Relaxed structures: Ti5Ge3

In Ti5Ge3, one Ge atom in 18 was replaced by Ga or Sn. All runs used one cell of 48 atoms, in which the atoms and the lattice relaxed.

Ti5Ge3 (P-31m), relaxed in HISS:
{"group": "P-31m", "cell": {"a": 7.485, "c": 5.148}, "sites": [["Ge", "6k", 0, 0.3906, 0.2501], ["Ti", "2c", "1/3", "2/3", 0], ["Ti", "2d", "1/3", "2/3", 0.5], ["Ti", "6k", 0, 0.2486, 0.7498]]}

Ga substituting for Ge in Ti5Ge3 (P-31m), 1 in 18, relaxed in r2SCAN:
48
Lattice="3.7745 6.5394 -5.1988 3.7745 -6.5394 -5.1988 -7.5486 0 -5.1986" pbc="T T T"
Ti 1.869 0 -14.298
Ge -1.469 -2.543 -11.702
Ti 0.95 -1.641 -11.694
Ti -1.895 0 -11.697
Ge 2.95 0 -11.727
Ti 5.669 0 -11.686
Ti 0.95 1.641 -11.694
Ge -1.469 2.543 -11.702
Ti -0.005 -4.346 -10.4
Ti -3.773 -2.18 -10.397
Ti 3.774 -2.178 -10.397
Ti -3.773 2.18 -10.397
Ti 3.774 2.178 -10.397
Ti -0.005 4.346 -10.4
Ge -2.306 -3.995 -9.097
Ge 1.47 -2.545 -9.099
Ti -0.948 -1.642 -9.098
Ge -2.935 0 -9.102
Ti 1.897 0 -9.105
Ge 4.612 0 -9.094
Ti -0.948 1.642 -9.098
Ge 1.47 2.545 -9.099
Ge -2.306 3.995 -9.097
Ti -0.004 -4.345 -7.794
Ti -3.773 -2.177 -7.8
Ti 3.773 -2.181 -7.799
Ti -3.773 2.177 -7.8
Ti 3.773 2.181 -7.799
Ti -0.004 4.345 -7.794
Ge 2.306 -3.997 -6.499
Ge -1.47 -2.54 -6.493
Ti 0.95 -1.641 -6.499
Ge -4.6 0 -6.47
Ti -1.884 0 -6.509
Ge 2.939 0 -6.499
Ti 0.95 1.641 -6.499
Ge -1.47 2.54 -6.493
Ge 2.306 3.997 -6.499
Ti 2.826 -4.895 -3.9
Ge 1.469 -2.543 -3.9
Ti -0.946 -1.633 -3.897
Ga -2.96 0 -3.898
Ti 1.902 0 -3.891
Ti -0.946 1.633 -3.897
Ge 1.469 2.543 -3.9
Ti 2.826 4.895 -3.9
Ti 0.948 -1.64 -1.305
Ti 0.948 1.64 -1.305

Ga substituting for Ge in Ti5Ge3 (P-31m), 1 in 18, relaxed in PBEsol:
48
Lattice="3.7492 6.4964 -5.1514 3.7492 -6.4964 -5.1514 -7.4979 0 -5.1511" pbc="T T T"
Ti 1.845 0 -14.167
Ge -1.462 -2.531 -11.595
Ti 0.941 -1.624 -11.587
Ti -1.875 0 -11.59
Ge 2.936 0 -11.618
Ti 5.637 0 -11.578
Ti 0.941 1.624 -11.587
Ge -1.462 2.531 -11.595
Ti -0.005 -4.318 -10.304
Ti -3.747 -2.165 -10.303
Ti 3.749 -2.163 -10.302
Ti -3.747 2.165 -10.303
Ti 3.749 2.163 -10.302
Ti -0.005 4.318 -10.304
Ge -2.288 -3.964 -9.014
Ge 1.463 -2.533 -9.016
Ti -0.939 -1.626 -9.014
Ge -2.921 0 -9.019
Ti 1.877 0 -9.021
Ge 4.576 0 -9.011
Ti -0.939 1.626 -9.014
Ge 1.463 2.533 -9.016
Ge -2.288 3.964 -9.014
Ti -0.004 -4.316 -7.724
Ti -3.747 -2.162 -7.728
Ti 3.748 -2.166 -7.728
Ti -3.747 2.162 -7.728
Ti 3.748 2.166 -7.728
Ti -0.004 4.316 -7.724
Ti -1.865 0 -6.451
Ge 2.287 -3.966 -6.44
Ge -1.463 -2.528 -6.433
Ti 0.94 -1.624 -6.439
Ge -4.564 0 -6.412
Ge 2.925 0 -6.44
Ti 0.94 1.624 -6.439
Ge -1.463 2.528 -6.433
Ge 2.287 3.966 -6.44
Ti 2.811 -4.868 -3.864
Ge 1.462 -2.532 -3.864
Ti -0.935 -1.62 -3.861
Ga -2.944 0 -3.862
Ti 1.882 0 -3.856
Ti -0.935 1.62 -3.861
Ge 1.462 2.532 -3.864
Ti 2.811 4.868 -3.864
Ti 0.939 -1.624 -1.292
Ti 0.939 1.624 -1.292

Ga substituting for Ge in Ti5Ge3 (P-31m), 1 in 18, relaxed in HSE06:
48
Lattice="3.7623 6.5146 -5.1736 3.7623 -6.5146 -5.1736 -7.524 0 -5.1733" pbc="T T T"
Ti 1.857 0 -14.229
Ge 2.945 0 -11.669
Ge -1.469 -2.54 -11.646
Ti 0.94 -1.626 -11.636
Ti -1.878 0 -11.641
Ti 0.94 1.626 -11.636
Ge -1.469 2.54 -11.646
Ti -0.007 -4.329 -10.352
Ti -0.007 4.329 -10.352
Ti -3.76 -2.172 -10.346
Ti 3.761 -2.17 -10.346
Ti -3.76 2.172 -10.346
Ti 3.761 2.17 -10.346
Ti -4.7 -4.889 -9.054
Ge -2.295 -3.975 -9.053
Ge 1.468 -2.542 -9.054
Ti -0.938 -1.626 -9.054
Ge -2.931 0 -9.058
Ti 1.879 0 -9.059
Ti -0.938 1.626 -9.054
Ge 1.468 2.542 -9.054
Ge -2.295 3.975 -9.053
Ti -4.7 4.889 -9.054
Ge 4.59 0 -9.049
Ti -0.006 -4.327 -7.754
Ti -3.761 -2.169 -7.762
Ti 3.76 -2.173 -7.762
Ti -3.761 2.169 -7.762
Ti 3.76 2.173 -7.762
Ti -0.006 4.327 -7.754
Ge 2.293 -3.976 -6.467
Ge -1.469 -2.536 -6.461
Ti 0.941 -1.624 -6.468
Ti -1.867 0 -6.48
Ge 2.937 0 -6.467
Ti 0.941 1.624 -6.468
Ge -1.469 2.536 -6.461
Ge 2.293 3.976 -6.467
Ge -4.58 0 -6.44
Ge 1.469 -2.54 -3.881
Ti -0.932 -1.617 -3.877
Ga -2.951 0 -3.878
Ti 1.884 0 -3.872
Ti -0.932 1.617 -3.877
Ge 1.469 2.54 -3.881
Ti 0.937 -1.623 -1.3
Ti -1.862 0 -1.28
Ti 0.937 1.623 -1.3

Ga substituting for Ge in Ti5Ge3 (P-31m), 1 in 18, relaxed in HISS:
48
Lattice="3.7446 6.4832 -5.1526 3.7446 -6.4832 -5.1526 -7.4886 0 -5.1522" pbc="T T T"
Ti -0.929 -1.611 -14.17
Ti 1.844 0 -14.172
Ti -0.929 1.611 -14.17
Ge -1.463 -2.53 -11.599
Ti 0.93 -1.611 -11.588
Ti -1.86 0 -11.592
Ge 2.933 0 -11.622
Ti 0.93 1.611 -11.588
Ge -1.463 2.53 -11.599
Ti -0.006 -4.309 -10.31
Ti -3.742 -2.162 -10.303
Ti 3.742 -2.159 -10.303
Ti -3.742 2.162 -10.303
Ti 3.742 2.159 -10.303
Ti -0.006 4.309 -10.31
Ge -2.283 -3.953 -9.016
Ge 1.462 -2.532 -9.016
Ti -0.929 -1.611 -9.018
Ge -2.919 0 -9.021
Ti 1.861 0 -9.022
Ge 4.565 0 -9.012
Ti -0.929 1.611 -9.018
Ge 1.462 2.532 -9.016
Ge -2.283 3.953 -9.016
Ti -0.006 -4.307 -7.722
Ti -3.744 -2.159 -7.731
Ti 3.742 -2.163 -7.731
Ti -3.744 2.159 -7.731
Ti 3.742 2.163 -7.731
Ti -0.006 4.307 -7.722
Ti -1.85 0 -6.451
Ge 2.281 -3.955 -6.44
Ge -1.463 -2.526 -6.435
Ti 0.932 -1.608 -6.441
Ge -4.557 0 -6.414
Ge 2.927 0 -6.441
Ti 0.932 1.608 -6.441
Ge -1.463 2.526 -6.435
Ge 2.281 3.955 -6.44
Ge 1.464 -2.53 -3.866
Ti -0.922 -1.6 -3.861
Ga -2.938 0 -3.862
Ti 1.868 0 -3.857
Ti -0.922 1.6 -3.861
Ge 1.464 2.53 -3.866
Ti 0.928 -1.608 -1.295
Ti -1.846 0 -1.277
Ti 0.928 1.608 -1.295

Sn substituting for Ge in Ti5Ge3 (P-31m), 1 in 18, relaxed in r2SCAN:
48
Lattice="3.7819 6.5736 -5.2107 3.7819 -6.5736 -5.2107 -7.5629 0 -5.2101" pbc="T T T"
Ti 1.784 0 -14.333
Ti -2.82 -4.905 -11.731
Ge -1.474 -2.542 -11.745
Ti 0.956 -1.657 -11.723
Ti -1.902 0 -11.73
Ge 2.953 0 -11.743
Ti 0.956 1.657 -11.723
Ge -1.474 2.542 -11.745
Ti -2.82 4.905 -11.731
Ti 5.707 0 -11.637
Ti -0.029 -4.318 -10.44
Ti -3.777 -2.186 -10.425
Ti 3.787 -2.187 -10.415
Ti -3.777 2.186 -10.425
Ti 3.787 2.187 -10.415
Ti -0.029 4.318 -10.44
Ge -2.32 -4.009 -9.117
Ge 1.468 -2.542 -9.12
Ti -0.956 -1.651 -9.118
Ge -2.946 0 -9.138
Ti 1.899 0 -9.119
Ge 4.62 0 -9.101
Ti -0.956 1.651 -9.118
Ge 1.468 2.542 -9.12
Ge -2.32 4.009 -9.117
Ti -0.023 -4.317 -7.793
Ti -3.775 -2.184 -7.818
Ti 3.779 -2.19 -7.82
Ti -3.775 2.184 -7.818
Ti 3.779 2.19 -7.82
Ti -0.023 4.317 -7.793
Ti -1.87 0 -6.597
Ge 2.313 -4.015 -6.511
Ge -1.478 -2.546 -6.492
Ti 0.955 -1.657 -6.508
Ge -4.616 0 -6.495
Ge 2.939 0 -6.513
Ti 0.955 1.657 -6.508
Ge -1.478 2.546 -6.492
Ge 2.313 4.015 -6.511
Ti 2.829 -4.922 -3.915
Ge 1.499 -2.566 -3.908
Ti -0.9 -1.727 -3.898
Sn -2.954 0 -3.906
Ti 1.897 0 -3.904
Ti -0.9 1.727 -3.898
Ge 1.499 2.566 -3.908
Ti 2.829 4.922 -3.915

Sn substituting for Ge in Ti5Ge3 (P-31m), 1 in 18, relaxed in PBEsol:
48
Lattice="3.7562 6.5292 -5.1633 3.7562 -6.5292 -5.1633 -7.5119 0 -5.1628" pbc="T T T"
Ti 1.766 0 -14.203
Ti -2.804 -4.878 -11.624
Ge -1.467 -2.53 -11.639
Ti 0.947 -1.641 -11.617
Ti -1.882 0 -11.623
Ge 2.938 0 -11.632
Ti 0.947 1.641 -11.617
Ge -1.467 2.53 -11.639
Ti -2.804 4.878 -11.624
Ti 5.675 0 -11.532
Ti -0.029 -4.29 -10.345
Ti -3.751 -2.172 -10.331
Ti 3.761 -2.173 -10.32
Ti -3.751 2.172 -10.331
Ti 3.761 2.173 -10.32
Ti -0.029 4.29 -10.345
Ge -2.933 0 -9.055
Ge -2.302 -3.978 -9.035
Ge 1.46 -2.531 -9.037
Ti -0.947 -1.635 -9.035
Ti 1.878 0 -9.036
Ge 4.582 0 -9.018
Ti -0.947 1.635 -9.035
Ge 1.46 2.531 -9.037
Ge -2.302 3.978 -9.035
Ti -0.023 -4.289 -7.721
Ti -3.749 -2.169 -7.747
Ti 3.753 -2.176 -7.749
Ti -3.749 2.169 -7.747
Ti 3.753 2.176 -7.749
Ti -0.023 4.289 -7.721
Ge 2.295 -3.983 -6.452
Ti -1.851 0 -6.536
Ge 2.925 0 -6.454
Ge 2.295 3.983 -6.452
Ge -1.471 -2.533 -6.432
Ti 0.945 -1.64 -6.449
Ge -4.58 0 -6.439
Ti 0.945 1.64 -6.449
Ge -1.471 2.533 -6.432
Ti 2.813 -4.894 -3.88
Ge 1.492 -2.555 -3.873
Ti -0.89 -1.708 -3.862
Sn -2.938 0 -3.87
Ti 1.876 0 -3.869
Ti -0.89 1.708 -3.862
Ge 1.492 2.555 -3.873
Ti 2.813 4.894 -3.88

Sn substituting for Ge in Ti5Ge3 (P-31m), 1 in 18, relaxed in HSE06:
48
Lattice="3.7704 6.5448 -5.1847 3.7704 -6.5448 -5.1847 -7.5398 0 -5.184" pbc="T T T"
Ti 1.779 0 -14.258
Ge -1.475 -2.539 -11.685
Ti 0.945 -1.64 -11.664
Ti -1.888 0 -11.673
Ge 2.948 0 -11.683
Ti 0.945 1.64 -11.664
Ge -1.475 2.539 -11.685
Ti 5.694 0 -11.58
Ti -0.027 -4.3 -10.388
Ti 3.775 -2.178 -10.363
Ti 3.775 2.178 -10.363
Ti -0.027 4.3 -10.388
Ge -2.309 -3.987 -9.073
Ge 1.469 -2.541 -9.073
Ti -0.944 -1.635 -9.071
Ge -2.941 0 -9.092
Ti 1.881 0 -9.072
Ge 4.599 0 -9.055
Ti -0.944 1.635 -9.071
Ge 1.469 2.541 -9.073
Ge -2.309 3.987 -9.073
Ti -0.024 -4.3 -7.754
Ti -3.764 -2.175 -7.779
Ti 3.769 -2.182 -7.781
Ti -3.764 2.175 -7.779
Ti 3.769 2.182 -7.781
Ti -0.024 4.3 -7.754
Ti -1.857 0 -6.562
Ge 2.301 -3.991 -6.48
Ge -1.477 -2.541 -6.459
Ti 0.946 -1.638 -6.476
Ge -4.597 0 -6.465
Ge 2.938 0 -6.482
Ti 0.946 1.638 -6.476
Ge -1.477 2.541 -6.459
Ge 2.301 3.991 -6.48
Ti 3.773 -2.177 -5.187
Ti 3.773 2.177 -5.187
Ti 2.827 -4.91 -3.894
Ge 1.498 -2.561 -3.889
Ti -0.889 -1.704 -3.878
Sn -2.95 0 -3.886
Ti 1.886 0 -3.887
Ti -0.889 1.704 -3.878
Ge 1.498 2.561 -3.889
Ti 2.827 4.91 -3.894
Ti 0.951 -1.649 -1.307
Ti 0.951 1.649 -1.307

Sn substituting for Ge in Ti5Ge3 (P-31m), 1 in 18, relaxed in HISS:
48
Lattice="3.7527 6.5132 -5.1635 3.7527 -6.5132 -5.1635 -7.5044 0 -5.1628" pbc="T T T"
Ti 1.764 0 -14.201
Ge -1.469 -2.53 -11.639
Ti 0.937 -1.624 -11.615
Ti -1.871 0 -11.626
Ge 2.938 0 -11.637
Ti 0.937 1.624 -11.615
Ge -1.469 2.53 -11.639
Ti 5.676 0 -11.536
Ti -0.028 -4.278 -10.345
Ti -3.748 -2.166 -10.329
Ti 3.757 -2.167 -10.321
Ti -3.748 2.166 -10.329
Ti 3.757 2.167 -10.321
Ti -0.028 4.278 -10.345
Ge -2.929 0 -9.053
Ge -2.297 -3.966 -9.036
Ge 1.464 -2.533 -9.036
Ti -0.935 -1.62 -9.034
Ti 6.569 -1.621 -9.042
Ti 1.864 0 -9.034
Ge 4.576 0 -9.019
Ti -0.935 1.62 -9.034
Ti 6.569 1.621 -9.042
Ge 1.464 2.533 -9.036
Ge -2.297 3.966 -9.036
Ti -0.024 -4.278 -7.722
Ti -3.746 -2.164 -7.748
Ti 3.751 -2.171 -7.75
Ti -3.746 2.164 -7.748
Ti 3.751 2.171 -7.75
Ti -0.024 4.278 -7.722
Ge 2.289 -3.969 -6.454
Ti 0.938 -1.623 -6.45
Ti -1.84 0 -6.531
Ge 2.928 0 -6.455
Ti 0.938 1.623 -6.45
Ge 2.289 3.969 -6.454
Ge -1.472 -2.531 -6.432
Ge -4.572 0 -6.437
Ge -1.472 2.531 -6.432
Ge 1.491 -2.551 -3.873
Ti -0.881 -1.686 -3.863
Sn -2.941 0 -3.869
Ti 1.872 0 -3.871
Ti -0.881 1.686 -3.863
Ge 1.491 2.551 -3.873
Ti 0.942 -1.635 -1.301
Ti 0.942 1.635 -1.301
